Computed properties of TaWVRu (F-43m)

TaWVRu was derived from TaWMoRu (F-43m; itself made from Ta2MoRu by substitution) by replacing Mo by V.

Structure relaxed by PBEsol in a DFT program. Relaxed separately: the machine-learned potential MACE-MPA-0.

Computing times, on virtual CPUs of a shared Intel Xeon (Granite Rapids) server
Method | k-points | One run
PBEsol | 10×10×10 | 16 s on 1 CPU
r2SCAN | 10×10×10 | 15 s on 1 CPU
MACE-MPA-0 | n/a | under 1 s on 1 CPU
One run is the wall time to compute the 4-atom cell from scratch, at fixed geometry with those k-points, plus any analysis of its bands, orbitals and charges, which differs between methods.

The plasma energy is the unscreened one, from the bands' slopes on the Fermi surface, which was sampled on a fine grid of its own, and not on the k-mesh. It is not the plasmon's energy, which is shifted by transitions between bands. Among metals that have been measured, Drude fits to optical data mostly come within 10% of such values for simple and noble metals. They are up to about 40% lower for transition metals and their compounds, and lower still for strongly correlated ones. Spin-orbit coupling can matter with Ta and W: in tests on metals with 5d elements, it lowered the plasma energy by 5% typically and 17% at most. The resistivity is only the part that phonons cause in a perfect, ordered crystal, by the Boltzmann equation with harmonic phonons and no thermal expansion. In tests, half of 39 compounds measured 1.2 to 2 times PBEsol's, in part from their defects. A third measured more, carbides often several times as much, and a few somewhat less. Spin-orbit coupling is left out, and can matter with Ta or W: in tests with Ta, W, Re, Ir and Pt, leaving it out put the resistivity 4 to 36% low.

Cubic, F-43m (No. 216), with a = 6.187 Å
V 4b (0, 0, 1/2)
Ru 4a (0, 0, 0)
Ta 4c (1/4, 1/4, 1/4)
W 4d (1/4, 1/4, 3/4)

Formation energy (eV/atom): PBEsol gives −0.134, MACE-MPA-0 gives −0.116
Volume per atom (Å³): PBEsol gives 14.80, MACE-MPA-0 gives 15.37
Resistivity from phonons at 300 K (mean over directions), in μΩ cm: PBEsol gives 22.6
Drude plasma energy (mean over directions), in eV: PBEsol gives 3.30

It has no band gap in PBEsol, and the states at the Fermi level are mainly V d, Ru d and W d. r2SCAN in a DFT program disagrees on the resistivity from phonons at 300 K (mean over directions), giving 15.0 μΩ cm.

At 0 K, PBEsol finds no imaginary vibration in a supercell of 108 atoms.